Relaxed structures: Sn2ZrSe6

Biaxial strain was applied to Sn2ZrSe6 in the (0001) plane. Positive strain is tensile. The atoms and the rest of the lattice relaxed, so that the only stress is the imposed one.

Sn2ZrSe6 (R-3), relaxed in r2SCAN+D3(BJ) (our DFT code):
{"group": "R-3", "cell": {"a": 6.631, "c": 18.772}, "sites": [["Se", "18f", 0.0009, 0.669, 0.2495], ["Sn", "6c", 0, 0, 0.3338], ["Zr", "3a", 0, 0, 0]]}

Sn2ZrSe6 (R-3), relaxed in optB88-vdW (CP2K):
{"group": "R-3", "cell": {"a": 6.802, "c": 18.397}, "sites": [["Se", "18f", 0.0016, 0.6725, 0.9131], ["Sn", "6c", 0, 0, 0.3338], ["Zr", "3a", 0, 0, 0]]}

Sn2ZrSe6 (R-3), -1.2% biaxial strain in the (0001) plane, relaxed in r2SCAN+D3(BJ) (our DFT code):
{"group": "R-3", "cell": {"a": 6.553, "c": 18.935}, "sites": [["Se", "18f", 0.0008, 0.3319, 0.2492], ["Sn", "6c", 0, 0, 0.3339], ["Zr", "3a", 0, 0, 0]]}

Sn2ZrSe6 (R-3), -1.2% biaxial strain in the (0001) plane, relaxed in rVV10 (our DFT code):
{"group": "R-3", "cell": {"a": 6.733, "c": 18.409}, "sites": [["Se", "18f", 0.0021, 0.6716, 0.9121], ["Sn", "6c", 0, 0, 0.334], ["Zr", "3a", 0, 0, 0]]}

Sn2ZrSe6 (R-3), -1.2% biaxial strain in the (0001) plane, relaxed in HSE06+D3(BJ) (our DFT code):
{"group": "R-3", "cell": {"a": 6.463, "c": 18.187}, "sites": [["Se", "18f", 0.0003, 0.6693, 0.2457], ["Sn", "6c", 0, 0, 0.3342], ["Zr", "3a", 0, 0, 0]]}

Sn2ZrSe6 (R-3), -2.4% biaxial strain in the (0001) plane, relaxed in r2SCAN+D3(BJ) (our DFT code):
{"group": "R-3", "cell": {"a": 6.473, "c": 19.087}, "sites": [["Se", "18f", 0.0006, 0.3319, 0.2489], ["Sn", "6c", 0, 0, 0.3339], ["Zr", "3a", 0, 0, 0]]}

Sn2ZrSe6 (R-3), -2.4% biaxial strain in the (0001) plane, relaxed in rVV10 (our DFT code):
{"group": "R-3", "cell": {"a": 6.652, "c": 18.695}, "sites": [["Se", "18f", 0.0022, 0.671, 0.9123], ["Sn", "6c", 0, 0, 0.3341], ["Zr", "3a", 0, 0, 0]]}

Sn2ZrSe6 (R-3), -2.4% biaxial strain in the (0001) plane, relaxed in HSE06+D3(BJ) (our DFT code):
{"group": "R-3", "cell": {"a": 6.384, "c": 18.334}, "sites": [["Se", "18f", 0, 0.3309, 0.7546], ["Sn", "6c", 0, 0, 0.3343], ["Zr", "3a", 0, 0, 0]]}

Sn2ZrSe6 (R-3), -3.6% biaxial strain in the (0001) plane, relaxed in r2SCAN+D3(BJ) (our DFT code):
{"group": "R-3", "cell": {"a": 6.394, "c": 19.231}, "sites": [["Se", "18f", 0.0003, 0.6684, 0.2485], ["Sn", "6c", 0, 0, 0.3339], ["Zr", "3a", 0, 0, 0]]}

Sn2ZrSe6 (R-3), -3.6% biaxial strain in the (0001) plane, relaxed in rVV10 (our DFT code):
{"group": "R-3", "cell": {"a": 6.57, "c": 18.957}, "sites": [["Se", "18f", 0.0018, 0.3377, 0.5791], ["Sn", "6c", 0, 0, 0.3343], ["Zr", "3a", 0, 0, 0]]}

Sn2ZrSe6 (R-3), -3.6% biaxial strain in the (0001) plane, relaxed in HSE06+D3(BJ) (our DFT code):
{"group": "R-3", "cell": {"a": 6.306, "c": 18.469}, "sites": [["Se", "18f", 0.0004, 0.3312, 0.755], ["Sn", "6c", 0, 0, 0.3343], ["Zr", "3a", 0, 0, 0]]}

Sn2ZrSe6 (R-3), -3.6% biaxial strain in the (0001) plane, relaxed in optB88-vdW (CP2K):
{"group": "R-3", "cell": {"a": 6.558, "c": 19.238}, "sites": [["Se", "18f", 0.0019, 0.6715, 0.9138], ["Sn", "6c", 0, 0, 0.334], ["Zr", "3a", 0, 0, 0]]}

Sn2ZrSe6 (R-3), -3.6% biaxial strain in the (0001) plane, other dimensions held, relaxed in r2SCAN+D3(BJ) (our DFT code):
{"group": "R-3", "cell": {"a": 6.394, "c": 18.777}, "sites": [["Se", "18f", 0, 0.6686, 0.2467], ["Sn", "6c", 0, 0, 0.3341], ["Zr", "3a", 0, 0, 0]]}

Sn2ZrSe6 (R-3), -3.6% biaxial strain in the (0001) plane, other dimensions held, relaxed in rVV10 (our DFT code):
{"group": "R-3", "cell": {"a": 6.57, "c": 18.116}, "sites": [["Se", "18f", 0.0022, 0.3385, 0.5758], ["Sn", "6c", 0, 0, 0.3344], ["Zr", "3a", 0, 0, 0]]}

Sn2ZrSe6 (R-3), -3.6% biaxial strain in the (0001) plane, other dimensions held, relaxed in HSE06+D3(BJ) (our DFT code):
{"group": "R-3", "cell": {"a": 6.306, "c": 18.026}, "sites": [["Se", "18f", 0.0009, 0.3309, 0.7568], ["Sn", "6c", 0, 0, 0.3347], ["Zr", "3a", 0, 0, 0]]}
